Trigonal AgYIn2I6 from first principles

AgYIn2I6 was built from KYIn2I6 (R3) by replacing K by Ag.

Method
The geometry is from HSE06 (VASP, 450 eV cutoff) under symmetry constraints. Values from r2SCAN (VASP) follow a separate relaxation.

Computing times, on virtual CPUs of a shared Intel Xeon server
Method | k-points | One run
HSE06 (VASP) | 2×2×2 | 6.1 min on 6 CPUs
r2SCAN (VASP) | 4×4×4 | 6.3 min on 2 CPUs
LAK (VASP) | 4×4×4 | 16 min on 1 CPU
r2SCAN-L (VASP) | 4×4×4 | 16 min on 1 CPU
r2SCANh (VASP) | 2×2×2 | 3.5 min on 6 CPUs
One run is the wall time to compute the 10-atom cell from scratch, at fixed geometry with those k-points, plus any analysis of its bands, orbitals and charges, which differs between methods. Semilocal runs correct the energies, forces and stresses of HSE06 (VASP) for a coarse k-mesh, and a single run's time leaves them out.

An atom moved by 1.6 Å as the cell relaxed, so its bonds may not be those that it was built with. Spin-orbit coupling is left out of the properties listed below, though the crystal holds I. The formation energy's elemental references include the I2 molecule. The HSE06 k-mesh is coarse, which can put its gap about 0.05 eV off. A review of the runs doubts the band gap and formation energy from HSE06 (VASP), as the cell's symmetry or starting geometry may have kept it from a lower structure.

Structure
The crystal is trigonal (R3). Its primitive cell in JSON:
{"lattice_angstrom": [[4.2137, 2.4328, 7.0721], [-4.2137, 2.4328, 7.0721], [0.0, -4.8656, 7.0721]], "species": ["Ag", "Y", "In", "In", "I", "I", "I", "I", "I", "I"], "fractional": [[0.92, 0.92, 0.92], [0.5076, 0.5076, 0.5076], [0.7766, 0.7766, 0.7766], [0.1985, 0.1985, 0.1985], [0.1686, 0.3688, 0.7511], [0.3688, 0.7511, 0.1686], [0.7511, 0.1686, 0.3688], [0.6436, 0.2889, 0.8574], [0.2889, 0.8574, 0.6436], [0.8574, 0.6436, 0.2889]]}

Properties
Band gap (eV): HSE06 gives 2.56, r2SCAN gives 1.94
Formation energy (eV/atom): HSE06 gives −0.984, r2SCAN gives −1.045
Volume per atom (Å³): HSE06 gives 43.50, r2SCAN gives 41.53

In HSE06 the gap is nearly direct; the valence edge is mainly I p and In s. PBEsol in the program GPAW disagrees on the volume per atom, giving 38.37 Å³.

Stability
At 0 K, the machine-learned potential SevenNet-l3i5 finds no imaginary vibration in a supercell of 80 atoms.